Relaxed structures: Ta2VCN2

In Ta2VCN2, every V atom was replaced by Al, Ti or Nb. Each began in the structure of Ta2VCN2, and the atoms and the lattice relaxed within its symmetry.

Ta2VCN2 (Pm), relaxed in PBEsol:
{"group": "Pm", "cell": {"a": 5.058, "b": 2.83, "c": 5.141, "beta": 119.37}, "sites": [["C", "1a", 0.394, 0, 0.9876], ["N", "1a", 0.0118, 0, 0.4021], ["N", "1a", 0.6006, 0, 0.6077], ["Ta", "1a", 0.9912, 0, 0.9996], ["Ta", "1b", 0.6676, 0.5, 0.3342], ["V", "1b", 0.3348, 0.5, 0.6688]]}

Ta2AlCN2 (Pm), unstable to distortion according to a learned potential, relaxed in PBEsol:
{"group": "Pm", "cell": {"a": 4.989, "b": 2.865, "c": 5.187, "beta": 116.6}, "sites": [["Al", "1b", 0.3334, 0.5, 0.6768], ["C", "1a", 0.4014, 0, 0.009], ["N", "1a", 0.0133, 0, 0.3917], ["N", "1a", 0.5995, 0, 0.6004], ["Ta", "1a", 0.9799, 0, 0.9868], ["Ta", "1b", 0.6725, 0.5, 0.3354]]}

Ta2TiCN2 (Pm), relaxed in r2SCAN:
{"group": "Pm", "cell": {"a": 5.083, "b": 2.904, "c": 5.25, "beta": 118.89}, "sites": [["C", "1a", 0.3986, 0, 0.0003], ["N", "1a", 0.0061, 0, 0.3977], ["N", "1a", 0.6064, 0, 0.6025], ["Ta", "1a", 0.9862, 0, 0.9987], ["Ta", "1b", 0.6682, 0.5, 0.3342], ["Ti", "1b", 0.3344, 0.5, 0.6667]]}

Ta2TiCN2 (Pm), relaxed in PBEsol:
{"group": "Pm", "cell": {"a": 5.037, "b": 2.89, "c": 5.221, "beta": 118.78}, "sites": [["C", "1a", 0.4018, 0, 0.9992], ["N", "1a", 0.0074, 0, 0.4002], ["N", "1a", 0.6037, 0, 0.6012], ["Ta", "1a", 0.9856, 0, 0.9987], ["Ta", "1b", 0.6681, 0.5, 0.335], ["Ti", "1b", 0.3334, 0.5, 0.6657]]}

Ta2NbCN2 (Pm), relaxed in r2SCAN:
{"group": "Pm", "cell": {"a": 5.202, "b": 2.927, "c": 5.279, "beta": 119.43}, "sites": [["C", "1a", 0.3911, 0, 0.0018], ["N", "1a", 0.6153, 0, 0.6091], ["N", "1a", 0.9998, 0, 0.3885], ["Nb", "1b", 0.3353, 0.5, 0.6689], ["Ta", "1a", 0.9917, 0, 0.9999], ["Ta", "1b", 0.6668, 0.5, 0.3317]]}

Ta2NbCN2 (Pm), held on the lattice of Ta2VCN2, relaxed in r2SCAN:
{"group": "Pm", "cell": {"a": 5.09, "b": 2.846, "c": 5.168, "beta": 119.36}, "sites": [["C", "1a", 0.3933, 0, 0.0012], ["N", "1a", 0.0008, 0, 0.3917], ["N", "1a", 0.6123, 0, 0.6069], ["Nb", "1b", 0.3348, 0.5, 0.6682], ["Ta", "1a", 0.9921, 0, 0.9999], ["Ta", "1b", 0.6667, 0.5, 0.3321]]}

Ta2NbCN2 (Pm), held on the lattice of Ta2VCN2, relaxed in PBEsol:
{"group": "Pm", "cell": {"a": 5.058, "b": 2.83, "c": 5.141, "beta": 119.37}, "sites": [["C", "1a", 0.395, 0, 0.0005], ["N", "1a", 0.0013, 0, 0.3935], ["N", "1a", 0.6103, 0, 0.6058], ["Nb", "1b", 0.3345, 0.5, 0.6676], ["Ta", "1a", 0.9921, 0, 0.0001], ["Ta", "1b", 0.6668, 0.5, 0.3325]]}
